Relaxed structures: Cd3HgS2Se2

Films of Cd3HgS2Se2 with (010) faces were cut to different thicknesses. Each has the bulk's composition, and bare surfaces. Indices refer to the conventional cell of the ordered crystal (Cm). The in-plane lattice was held at the bulk's, and all atoms relaxed.

The (010) surface of Cd3HgS2Se2 (Cm), 4.3 Å film, relaxed in PBE (VASP):
16
Lattice="14.0388 0 0 -0.0089 7.4542 0 0 0 15.1525" pbc="T T F"
Se 9.562 1.197 6.121
Se 5.956 6.237 6.117
S 2.479 1.203 6.504
S 13.088 6.278 6.549
Cd 7.12 0.934 7.046
Cd 10.686 6.535 7.181
Hg 3.612 6.524 7.28
Cd 0.164 0.909 7.383
Cd 7.179 4.636 7.769
Hg 10.636 2.797 7.873
Cd 3.671 2.808 7.971
Cd 0.096 4.661 8.106
S 6.073 2.551 8.604
S 9.494 4.93 8.648
Se 12.98 2.51 9.035
Se 2.539 4.924 9.031

The (010) surface of Cd3HgS2Se2 (Cm), 6.5 Å film, relaxed in PBE (VASP):
24
Lattice="14.0388 0 0 -0.0089 7.4542 0 0 0 17.305" pbc="T T F"
Se 9.605 1.452 6.265
Se 6.168 5.973 6.301
S 2.571 1.369 6.435
S 13.07 6.102 6.443
Hg 3.74 6.685 6.847
Cd 0.198 0.79 6.899
Cd 7.158 0.858 6.919
Cd 10.691 6.623 6.932
Cd 3.352 2.445 8.652
S 6.038 2.386 8.652
Se 13.08 2.445 8.652
Hg 10.296 2.468 8.652
Cd 6.913 4.887 8.652
Se 2.538 5.011 8.652
Cd 13.855 5.031 8.652
S 9.563 5.074 8.652
Cd 0.198 0.79 10.406
Cd 7.158 0.858 10.386
Cd 10.691 6.623 10.373
Hg 3.74 6.685 10.458
S 2.571 1.369 10.87
S 13.07 6.102 10.862
Se 9.605 1.452 11.04
Se 6.168 5.973 11.004

The (010) surface of Cd3HgS2Se2 (Cm), 8.6 Å film, relaxed in PBE (VASP):
32
Lattice="14.0388 0 0 -0.0089 7.4542 0 0 0 19.4574" pbc="T T F"
Se 9.605 1.367 6.215
Se 6.189 6.049 6.214
S 2.585 1.331 6.422
S 13.075 6.152 6.471
Hg 3.776 6.663 6.911
Cd 0.24 0.794 7.035
Cd 7.181 0.875 7.039
Cd 10.708 6.621 7.081
Hg 10.399 2.52 8.464
Cd 6.961 4.884 8.48
Cd 3.418 2.444 8.555
Cd 13.91 5.017 8.573
S 6.052 2.445 8.671
Se 13.125 2.453 8.747
Se 2.567 5.002 8.676
S 9.58 5.019 8.699
Se 6.101 6.18 10.71
S 2.565 1.292 10.758
Se 9.591 1.275 10.781
S 13.067 6.172 10.786
Cd 6.895 1.29 10.884
Cd 10.433 6.171 10.902
Cd 13.985 1.157 10.978
Hg 3.375 6.247 10.993
Cd 3.693 2.894 12.377
Cd 7.255 4.521 12.423
Cd 0.157 4.602 12.418
Hg 10.8 2.935 12.547
S 6.06 2.425 12.986
S 9.6 5.058 13.035
Se 13.213 2.321 13.244
Se 2.581 5.094 13.243

The (010) surface of Cd3HgS2Se2 (Cm), 10.8 Å film, relaxed in PBE (VASP):
40
Lattice="14.0388 0 0 -0.0089 7.4542 0 0 0 21.6099" pbc="T T F"
Se 9.627 1.379 6.229
Se 6.247 6.013 6.274
S 2.595 1.386 6.454
S 13.088 6.109 6.475
Hg 3.859 6.77 6.815
Cd 0.252 0.755 6.965
Cd 7.214 0.869 7.049
Cd 10.727 6.618 7.05
Hg 10.419 2.503 8.509
Se 2.58 5.013 8.536
Se 13.14 2.468 8.632
Cd 6.97 4.88 8.59
Cd 13.925 5.035 8.637
S 6.046 2.442 8.663
Cd 3.4 2.456 8.652
S 9.59 5.005 8.664
Cd 14.012 1.176 10.805
S 2.583 1.265 10.805
Cd 6.891 1.276 10.805
Se 9.585 1.271 10.805
Se 6.112 6.149 10.805
Hg 3.365 6.188 10.805
Cd 10.462 6.155 10.805
S 13.076 6.196 10.805
S 6.046 2.442 12.947
S 9.59 5.005 12.946
Cd 3.4 2.456 12.957
Se 13.14 2.468 12.978
Cd 6.97 4.88 13.02
Cd 13.925 5.035 12.973
Hg 10.419 2.503 13.101
Se 2.58 5.013 13.074
Cd 0.252 0.755 14.645
Cd 7.214 0.869 14.561
Cd 10.727 6.618 14.56
Hg 3.859 6.77 14.795
S 13.088 6.109 15.135
S 2.595 1.386 15.156
Se 6.247 6.013 15.336
Se 9.627 1.379 15.381
